Relaxed structures: Sb2S3

Biaxial strain was applied to Sb2S3 in the (100) plane. Positive strain is tensile. The atoms and the rest of the lattice relaxed, so that the only stress is the imposed one.

Sb2S3 (Pnma), -1.5% biaxial strain in the (100) plane, relaxed in r2SCAN+D3(BJ) (VASP):
{"group": "Pnma", "cell": {"a": 11.595, "b": 3.778, "c": 10.984}, "sites": [["S", "4c", 0.0467, 0.25, 0.6257], ["S", "4c", 0.1256, 0.75, 0.0565], ["S", "4c", 0.206, 0.25, 0.3072], ["Sb", "4c", 0.0288, 0.25, 0.1719], ["Sb", "4c", 0.1481, 0.75, 0.4659]]}

Sb2S3 (Pnma), -1.5% biaxial strain in the (100) plane, relaxed in rev-vdW-DF2 (VASP):
{"group": "Pnma", "cell": {"a": 11.502, "b": 3.812, "c": 10.875}, "sites": [["S", "4c", 0.0473, 0.25, 0.6288], ["S", "4c", 0.1267, 0.75, 0.0548], ["S", "4c", 0.2106, 0.25, 0.3045], ["Sb", "4c", 0.0235, 0.25, 0.172], ["Sb", "4c", 0.1528, 0.75, 0.4654]]}

Sb2S3 (Pnma), -0.75% biaxial strain in the (100) plane, relaxed in r2SCAN+D3(BJ) (VASP):
{"group": "Pnma", "cell": {"a": 11.512, "b": 3.807, "c": 11.068}, "sites": [["S", "4c", 0.0482, 0.25, 0.6245], ["S", "4c", 0.1249, 0.75, 0.0586], ["S", "4c", 0.2057, 0.25, 0.3081], ["Sb", "4c", 0.0284, 0.25, 0.1727], ["Sb", "4c", 0.1482, 0.75, 0.4656]]}

Sb2S3 (Pnma), -0.75% biaxial strain in the (100) plane, relaxed in rev-vdW-DF2 (VASP):
{"group": "Pnma", "cell": {"a": 11.416, "b": 3.841, "c": 10.958}, "sites": [["S", "4c", 0.0488, 0.25, 0.6279], ["S", "4c", 0.1258, 0.75, 0.0568], ["S", "4c", 0.2103, 0.25, 0.3055], ["Sb", "4c", 0.0231, 0.25, 0.1726], ["Sb", "4c", 0.1526, 0.75, 0.4651]]}

Sb2S3 (Pnma), +0.75% biaxial strain in the (100) plane, relaxed in r2SCAN+D3(BJ) (VASP):
{"group": "Pnma", "cell": {"a": 11.369, "b": 3.864, "c": 11.235}, "sites": [["S", "4c", 0.0509, 0.25, 0.6219], ["S", "4c", 0.1232, 0.75, 0.0627], ["S", "4c", 0.205, 0.25, 0.3101], ["Sb", "4c", 0.0281, 0.25, 0.1744], ["Sb", "4c", 0.1481, 0.75, 0.4653]]}

Sb2S3 (Pnma), +0.75% biaxial strain in the (100) plane, relaxed in rev-vdW-DF2 (VASP):
{"group": "Pnma", "cell": {"a": 11.267, "b": 3.899, "c": 11.123}, "sites": [["S", "4c", 0.0514, 0.25, 0.6257], ["S", "4c", 0.1239, 0.75, 0.0604], ["S", "4c", 0.2096, 0.25, 0.3077], ["Sb", "4c", 0.0227, 0.25, 0.174], ["Sb", "4c", 0.1524, 0.75, 0.4648]]}

Sb2S3 (Pnma), +1.5% biaxial strain in the (100) plane, relaxed in r2SCAN+D3(BJ) (VASP):
{"group": "Pnma", "cell": {"a": 11.302, "b": 3.893, "c": 11.319}, "sites": [["S", "4c", 0.0521, 0.25, 0.6205], ["S", "4c", 0.1223, 0.75, 0.0648], ["S", "4c", 0.2047, 0.25, 0.3112], ["Sb", "4c", 0.0281, 0.25, 0.1755], ["Sb", "4c", 0.1481, 0.75, 0.4652]]}

Sb2S3 (Pnma), +1.5% biaxial strain in the (100) plane, relaxed in rev-vdW-DF2 (VASP):
{"group": "Pnma", "cell": {"a": 11.197, "b": 3.928, "c": 11.206}, "sites": [["S", "4c", 0.0527, 0.25, 0.6245], ["S", "4c", 0.1229, 0.75, 0.0622], ["S", "4c", 0.2093, 0.25, 0.3088], ["Sb", "4c", 0.0226, 0.25, 0.1747], ["Sb", "4c", 0.1523, 0.75, 0.4648]]}

Sb2S3 (Pnma), +1.5% biaxial strain in the (100) plane, other dimensions held, relaxed in r2SCAN+D3(BJ) (VASP):
{"group": "Pnma", "cell": {"a": 11.437, "b": 3.893, "c": 11.319}, "sites": [["S", "4c", 0.051, 0.25, 0.6207], ["S", "4c", 0.1225, 0.75, 0.0646], ["S", "4c", 0.2032, 0.25, 0.3117], ["Sb", "4c", 0.0291, 0.25, 0.1753], ["Sb", "4c", 0.1467, 0.75, 0.4655]]}

Sb2S3 (Pnma), +1.5% biaxial strain in the (100) plane, other dimensions held, relaxed in rev-vdW-DF2 (VASP):
{"group": "Pnma", "cell": {"a": 11.339, "b": 3.928, "c": 11.206}, "sites": [["S", "4c", 0.0514, 0.25, 0.6247], ["S", "4c", 0.1232, 0.75, 0.0616], ["S", "4c", 0.208, 0.25, 0.3092], ["Sb", "4c", 0.0244, 0.25, 0.1743], ["Sb", "4c", 0.1507, 0.75, 0.465]]}
